Trigonal Cu2BrI from first principles

The starting structure is that of CuI (F-43m), with half of the I replaced by Br in one ordered arrangement.

How was it computed?
GPAW relaxed the cell in PBEsol, with GPAW's PBE PAW data sets, plane waves to 550 eV, Gaussian smearing of 0.02 eV. That geometry also served for the hybrid B3LYP (VASP) and r2SCAN+rVV10 (VASP). A copy was also relaxed with the machine-learned potential PET-OMat-S.

Computing times, on virtual CPUs of a shared server
Method | k-points | One run
PBEsol (GPAW) | 8×8×8 | 94 s on 2 CPUs
r2SCAN+rVV10 (VASP) | 8×8×8 | not given
B3LYP (VASP) | 5×5×5 | not given
PET-OMat-S | n/a | under 1 s on 1 CPU
One run is the wall time to compute the 4-atom cell from scratch, at fixed geometry with those k-points, plus any analysis of its bands, orbitals and charges, which differs between methods.

Spin-orbit coupling is left out of the properties listed below, though the crystal holds I. The formation energy's elemental references include the Br2 molecule and the I2 molecule.

Where are the atoms?
Trigonal, R3m (No. 160, hexagonal axes), with a = 4.110 Å, c = 20.028 Å
Cu 3a (0, 0, 0.1205), 3a (0, 0, 0.6295)
Br 3a (0, 0, 0.9991)
I 3a (0, 0, 0.5009)

What does the calculation predict?
Property | Method and value
Band gap (eV) | PBEsol gives 0.54, B3LYP gives 2.45, r2SCAN+rVV10 gives 1.01
Formation energy (eV/atom) | PBEsol gives −0.293, PET-OMat-S gives −0.288
Volume per atom (Å³) | PBEsol gives 24.41, PET-OMat-S gives 25.61
Bulk modulus (GPa) | PET-OMat-S gives 41
Harmonic-mean electron mass (m_e) | PBEsol gives 0.137, r2SCAN+rVV10 gives 0.194
Harmonic-mean hole mass (m_e) | PBEsol gives 0.37, r2SCAN+rVV10 gives 0.50

In PBEsol the gap is direct; the valence edge is mainly Cu d and I p; the conduction edge is mainly Cu s and Br s. The tight-binding model GFN1-xTB disagrees on the harmonic-mean hole mass, giving 1.06 m_e.

What is known of its stability?
At 0 K, PBEsol finds no imaginary vibration at the zone centre.